Relaxed structures: SrCuS2

In SrCuS2, every S atom was replaced by Se or Te. Each began in the structure of SrCuS2, and the atoms and the lattice relaxed within its symmetry.

SrCuS2 (Cmcm), relaxed in r2SCAN (VASP):
{"group": "Cmcm", "cell": {"a": 4.15, "b": 19.414, "c": 4.582}, "sites": [["Cu", "4c", 0, 0.4341, 0.75], ["S", "4c", 0, 0.3191, 0.75], ["S", "4c", 0, 0.4516, 0.25], ["Sr", "4c", 0, 0.1647, 0.75]]}

SrCuS2 (Cmcm), relaxed in PBEsol (VASP):
{"group": "Cmcm", "cell": {"a": 4.098, "b": 19.234, "c": 4.527}, "sites": [["Cu", "4c", 0, 0.4331, 0.75], ["S", "4c", 0, 0.3181, 0.75], ["S", "4c", 0, 0.4521, 0.25], ["Sr", "4c", 0, 0.1644, 0.75]]}

SrCuSe2 (Cmcm), relaxed in PBEsol (VASP):
{"group": "Cmcm", "cell": {"a": 4.243, "b": 20.187, "c": 4.751}, "sites": [["Cu", "4c", 0, 0.4321, 0.75], ["Se", "4c", 0, 0.3168, 0.75], ["Se", "4c", 0, 0.4522, 0.25], ["Sr", "4c", 0, 0.1638, 0.75]]}

SrCuTe2 (Cmcm), relaxed in PBEsol (VASP):
{"group": "Cmcm", "cell": {"a": 4.472, "b": 21.786, "c": 5.103}, "sites": [["Cu", "4c", 0, 0.4292, 0.75], ["Sr", "4c", 0, 0.1617, 0.75], ["Te", "4c", 0, 0.3148, 0.75], ["Te", "4c", 0, 0.4548, 0.25]]}

SrCuSe2 (Cmcm), held on the lattice of SrCuS2, relaxed in r2SCAN (VASP):
{"group": "Cmcm", "cell": {"a": 4.15, "b": 19.414, "c": 4.582}, "sites": [["Cu", "4c", 0, 0.43, 0.75], ["Se", "4c", 0, 0.313, 0.75], ["Se", "4c", 0, 0.4518, 0.25], ["Sr", "4c", 0, 0.163, 0.75]]}

SrCuSe2 (Cmcm), held on the lattice of SrCuS2, relaxed in PBEsol (VASP):
{"group": "Cmcm", "cell": {"a": 4.099, "b": 19.234, "c": 4.527}, "sites": [["Cu", "4c", 0, 0.4286, 0.75], ["Se", "4c", 0, 0.3114, 0.75], ["Se", "4c", 0, 0.4524, 0.25], ["Sr", "4c", 0, 0.1622, 0.75]]}
